Relaxed structures: TiNbCN

In TiNbCN, every Ti atom was replaced by Zr or Mo. Each began in the structure of TiNbCN, and the atoms and the lattice relaxed within its symmetry.

TiNbCN (P21/m), relaxed in PBEsol (our DFT code):
{"group": "P2_1/m", "cell": {"a": 5.313, "b": 3.063, "c": 5.32, "beta": 109.36}, "sites": [["C", "2e", 0.2404, 0.75, 0.997], ["N", "2e", 0.2405, 0.25, 0.4975], ["Nb", "2e", 0.498, 0.25, 0.2416], ["Ti", "2e", 0.0024, 0.25, 0.7563]]}

TiNbCN (P21/m), relaxed in OFR2 (VASP):
{"group": "P2_1/m", "cell": {"a": 5.34, "b": 3.074, "c": 5.343, "beta": 109.35}, "sites": [["C", "2e", 0.2399, 0.75, 0.9969], ["N", "2e", 0.2405, 0.25, 0.4975], ["Nb", "2e", 0.4981, 0.25, 0.2406], ["Ti", "2e", 0.0025, 0.25, 0.7564]]}

TiNbCN (P21/m), relaxed in r2SCAN+D3(BJ)-ATM (our DFT code):
{"group": "P2_1/m", "cell": {"a": 5.34, "b": 3.075, "c": 5.351, "beta": 109.35}, "sites": [["C", "2e", 0.2401, 0.75, 0.9969], ["N", "2e", 0.2411, 0.25, 0.4977], ["Nb", "2e", 0.4979, 0.25, 0.2395], ["Ti", "2e", 0.0028, 0.25, 0.7575]]}

TiNbCN (P21/m), relaxed in HSE06 (our DFT code):
{"group": "P2_1/m", "cell": {"a": 5.328, "b": 3.057, "c": 5.33, "beta": 109.42}, "sites": [["C", "2e", 0.239, 0.75, 0.9966], ["N", "2e", 0.2404, 0.25, 0.4975], ["Nb", "2e", 0.4985, 0.25, 0.2394], ["Ti", "2e", 0.0022, 0.25, 0.7578]]}

TiNbCN (P21/m), relaxed in HISS (our DFT code):
{"group": "P2_1/m", "cell": {"a": 5.313, "b": 3.047, "c": 5.314, "beta": 109.43}, "sites": [["C", "2e", 0.0035, 0.75, 0.7617], ["N", "2e", 0.4976, 0.75, 0.2406], ["Nb", "2e", 0.2384, 0.75, 0.4986], ["Ti", "2e", 0.2417, 0.25, 0.9978]]}

ZrNbCN (P21/m), relaxed in PBEsol (our DFT code):
{"group": "P2_1/m", "cell": {"a": 5.52, "b": 3.186, "c": 5.541, "beta": 109.5}, "sites": [["C", "2e", 0.2575, 0.75, 0.0023], ["N", "2e", 0.2593, 0.25, 0.5038], ["Nb", "2e", 0.4979, 0.25, 0.2368], ["Zr", "2e", 0.0011, 0.75, 0.248]]}

ZrNbCN (P21/m), relaxed in OFR2 (VASP):
{"group": "P2_1/m", "cell": {"a": 5.543, "b": 3.199, "c": 5.57, "beta": 109.55}, "sites": [["C", "2e", 0.257, 0.75, 0.0022], ["N", "2e", 0.2588, 0.25, 0.504], ["Nb", "2e", 0.4981, 0.25, 0.2354], ["Zr", "2e", 0.0016, 0.75, 0.248]]}

ZrNbCN (P21/m), relaxed in r2SCAN+D3(BJ)-ATM (our DFT code):
{"group": "P2_1/m", "cell": {"a": 5.549, "b": 3.201, "c": 5.582, "beta": 109.55}, "sites": [["C", "2e", 0.2567, 0.75, 0.0021], ["N", "2e", 0.2583, 0.25, 0.5041], ["Nb", "2e", 0.498, 0.25, 0.2338], ["Zr", "2e", 0.0016, 0.75, 0.2475]]}

ZrNbCN (P21/m), relaxed in HSE06 (our DFT code):
{"group": "P2_1/m", "cell": {"a": 5.533, "b": 3.185, "c": 5.566, "beta": 109.61}, "sites": [["C", "2e", 0.2564, 0.75, 0.0018], ["N", "2e", 0.2589, 0.25, 0.5048], ["Nb", "2e", 0.4987, 0.25, 0.2337], ["Zr", "2e", 0.0021, 0.75, 0.2474]]}

ZrNbCN (P21/m), relaxed in HISS (our DFT code):
{"group": "P2_1/m", "cell": {"a": 5.522, "b": 3.179, "c": 5.556, "beta": 109.62}, "sites": [["C", "2e", 0.256, 0.75, 0.0018], ["N", "2e", 0.2589, 0.25, 0.5052], ["Nb", "2e", 0.4986, 0.25, 0.2321], ["Zr", "2e", 0.0024, 0.75, 0.2472]]}

MoNbCN (P21/m), relaxed in PBEsol (our DFT code):
{"group": "P2_1/m", "cell": {"a": 5.329, "b": 3.103, "c": 5.342, "beta": 106.98}, "sites": [["C", "2e", 0.2572, 0.75, 0.0228], ["Mo", "2e", 0.045, 0.25, 0.7956], ["N", "2e", 0.2374, 0.25, 0.4989], ["Nb", "2e", 0.4937, 0.75, 0.747]]}

MoNbCN (P21/m), relaxed in r2SCAN+D3(BJ)-ATM (our DFT code):
{"group": "P2_1/m", "cell": {"a": 5.347, "b": 3.146, "c": 5.357, "beta": 107.06}, "sites": [["C", "2e", 0.2549, 0.75, 0.0213], ["Mo", "2e", 0.046, 0.25, 0.7989], ["N", "2e", 0.2457, 0.25, 0.5045], ["Nb", "2e", 0.4961, 0.75, 0.7528]]}

MoNbCN (P21/m), relaxed in HSE06 (our DFT code):
{"group": "P2_1/m", "cell": {"a": 5.318, "b": 3.127, "c": 5.336, "beta": 106.68}, "sites": [["C", "2e", 0.2562, 0.75, 0.0229], ["Mo", "2e", 0.0474, 0.25, 0.8007], ["N", "2e", 0.2457, 0.25, 0.5048], ["Nb", "2e", 0.4957, 0.75, 0.7515]]}

MoNbCN (P21/m), relaxed in HISS (our DFT code):
{"group": "P2_1/m", "cell": {"a": 5.304, "b": 3.122, "c": 5.315, "beta": 107.21}, "sites": [["C", "2e", 0.2563, 0.75, 0.0228], ["Mo", "2e", 0.0445, 0.25, 0.8001], ["N", "2e", 0.2463, 0.25, 0.5042], ["Nb", "2e", 0.4948, 0.75, 0.7547]]}

MoNbCN (P21/m), held on the lattice of TiNbCN, relaxed in r2SCAN (our DFT code):
{"group": "P2_1/m", "cell": {"a": 5.351, "b": 3.083, "c": 5.362, "beta": 109.34}, "sites": [["C", "2e", 0.2564, 0.75, 0.0291], ["Mo", "2e", 0.0374, 0.25, 0.7914], ["N", "2e", 0.2383, 0.25, 0.4949], ["Nb", "2e", 0.4812, 0.75, 0.7554]]}

MoNbCN (P21/m), held on the lattice of TiNbCN, relaxed in PBEsol (our DFT code):
{"group": "P2_1/m", "cell": {"a": 5.312, "b": 3.063, "c": 5.32, "beta": 109.37}, "sites": [["C", "2e", 0.2574, 0.75, 0.027], ["Mo", "2e", 0.0352, 0.25, 0.788], ["N", "2e", 0.235, 0.25, 0.4911], ["Nb", "2e", 0.482, 0.75, 0.7514]]}

MoNbCN (P21/m), held on the lattice of TiNbCN, relaxed in r2SCAN+D3(BJ)-ATM (our DFT code):
{"group": "P2_1/m", "cell": {"a": 5.34, "b": 3.075, "c": 5.351, "beta": 109.35}, "sites": [["C", "2e", 0.2567, 0.75, 0.0295], ["Mo", "2e", 0.0372, 0.25, 0.7911], ["N", "2e", 0.2377, 0.25, 0.494], ["Nb", "2e", 0.4809, 0.75, 0.7551]]}

MoNbCN (P21/m), held on the lattice of TiNbCN, relaxed in HSE06 (our DFT code):
{"group": "P2_1/m", "cell": {"a": 5.328, "b": 3.058, "c": 5.33, "beta": 109.43}, "sites": [["C", "2e", 0.2586, 0.75, 0.0325], ["Mo", "2e", 0.0372, 0.25, 0.792], ["N", "2e", 0.2362, 0.25, 0.4933], ["Nb", "2e", 0.4775, 0.75, 0.7543]]}

MoNbCN (P21/m), held on the lattice of TiNbCN, relaxed in HISS (our DFT code):
{"group": "P2_1/m", "cell": {"a": 5.314, "b": 3.047, "c": 5.314, "beta": 109.44}, "sites": [["C", "2e", 0.2596, 0.75, 0.0336], ["Mo", "2e", 0.037, 0.25, 0.7923], ["N", "2e", 0.2367, 0.25, 0.4927], ["Nb", "2e", 0.4769, 0.75, 0.7545]]}
